BaHBrCl (Pm)

BaHBrCl was modelled from BaHBr2 (P2/m) by replacing 50% of the Br by Cl in an ordered pattern.

r2SCAN: meta-GGA DFT (VASP), gave the structure
G0W0@HSE06: many-body GW (VASP), at the r2SCAN geometry
PBEsol: plane-wave DFT (VASP), relaxed for itself

Computing times, on virtual CPUs of a shared Intel Xeon server
Method | k-points | One run
r2SCAN (VASP) | 5×5×4 | not given
r2SCAN (GPAW) | 5×5×4 | not given
PBEsol (VASP) | 5×5×4 | not given
rSCAN (Quantum ESPRESSO) | 5×5×4 | 9.6 min on 1 CPU
HSE06 (Quantum ESPRESSO) | 3×3×2 | 2 min on 6 CPUs
DSH (VASP) | 3×3×2 | not given
G0W0@HSE06 (VASP) | 2×2×2 | not given
evGW@r2SCAN (VASP) | 2×2×2 | not given
One run is the wall time to compute the 8-atom cell from scratch, at fixed geometry with those k-points, plus any analysis of its bands, orbitals and charges, which differs between methods. One run of DSH (VASP) leaves out the run for its permittivity.

The G0W0@HSE06 gap is rough, as its basis and k-mesh aren't fully converged. The formation energy's elemental references include the Br2 molecule.

The crystal is monoclinic (Pm). Its primitive cell in fractional coordinates:
a, b, c = 5.324, 5.373, 7.577 Å; α, β, γ = 90°, 90.77°, 90°
H 0.0586 0 0.5324
H 0.9489 0 0.4705
Cl 0.4956 0 0.7482
Cl 0.9979 0.5 0.2488
Br 0.5032 0 0.2469
Br 0.0004 0.5 0.7551
Ba 0.9985 0 0.999
Ba 0.4969 0.5 0.4991

Property | r2SCAN | G0W0@HSE06 | PBEsol
Band gap (eV) | 5.63 | 7.73 | 5.03
Formation energy (eV/atom) | −2.084 | n/a | −1.875
Volume per atom (Å³) | 27.09 | n/a | 25.82
Mean static permittivity | n/a | n/a | 8.8
Bulk modulus (GPa) | 30 | n/a | 31

In r2SCAN the gap is nearly direct; the valence edge is mainly Cl p and Br p. evGW@r2SCAN tends to overestimate gaps. The self-consistent evGW@r2SCAN in the program VASP gives a band gap of 8.35 eV.

At 0 K, r2SCAN in the program GPAW finds a vibration that is very soft or unstable, though PBEsol finds no imaginary vibration at the zone centre. Its r2SCAN energy of mixing from BaHBr2 and BaHCl2 in the P2/m structure is +12 meV/atom.